LuHBr2 (P63/mmc)

The starting structure is a calculated one from the Alexandria database (agm002153747).

The geometry is from HSE06+D3 (VASP, 520 eV cutoff) under symmetry constraints. Single-point runs followed with PBEsol+D3(BJ)+SOC (GPAW). Values from r2SCAN+D3(BJ) (VASP) follow a separate relaxation.

Computing times, on virtual CPUs of a shared Intel Xeon server
Method | k-points | One run
HSE06+D3 (VASP) | 4×4×1 | not given
r2SCAN+D3(BJ) (VASP) | 8×8×2 | not given
PBEsol+D3(BJ)+SOC (GPAW) | 8×8×2 | 2.4 min on 2 CPUs
MS2 (GPAW) | 8×8×2 | 5.3 min on 2 CPUs
One run is the wall time to compute the 8-atom cell from scratch, at fixed geometry with those k-points, plus any analysis of its bands, orbitals and charges, which differs between methods. Semilocal runs correct the energies, forces and stresses of HSE06+D3 (VASP) for a coarse k-mesh, and a single run's time leaves them out.

The formation energy's elemental references include the Br2 molecule. HSE06+D3 (VASP): In tests on layered crystals, this functional mostly had a layer's own lattice within 1%, but put the layers 2 to 3% too far apart. The HSE06+D3 k-mesh is coarse, which can put its gap about 0.05 eV off.

The crystal is hexagonal (P63/mmc). Its primitive cell in extended XYZ format, in Å:
8
Lattice="3.7355 0 0 -1.8678 3.2351 0 0 0 14.236" pbc="T T T"
H 0 2.157 3.559
H 1.868 1.078 10.677
Br 0 2.157 8.788
Br 1.868 1.078 5.448
Br 1.868 1.078 1.67
Br 0 2.157 12.566
Lu 0 0 3.559
Lu 0 0 10.677

Property | Method and value
Band gap (eV) | HSE06+D3 gives 4.72, r2SCAN+D3(BJ) gives 4.02, PBEsol+D3(BJ)+SOC gives 3.39
Formation energy (eV/atom) | r2SCAN+D3(BJ) gives −1.819
Volume per atom (Å³) | HSE06+D3 gives 21.50, r2SCAN+D3(BJ) gives 20.99
Harmonic-mean electron mass (m_e) | r2SCAN+D3(BJ) gives 0.807
Harmonic-mean hole mass (m_e) | r2SCAN+D3(BJ) gives 1.31

In HSE06+D3 the gap is nearly direct; the valence edge is mainly Br p and H s. OptPBE-vdW in the program VASP disagrees on the harmonic-mean hole mass, giving 1.84 m_e. Local-orbital PBEsol+D3 in the program SIESTA disagrees on the harmonic-mean hole mass, giving 0.80 m_e.

At 0 K, local-orbital PBEsol+D3 in the program SIESTA finds no imaginary vibration at the zone centre.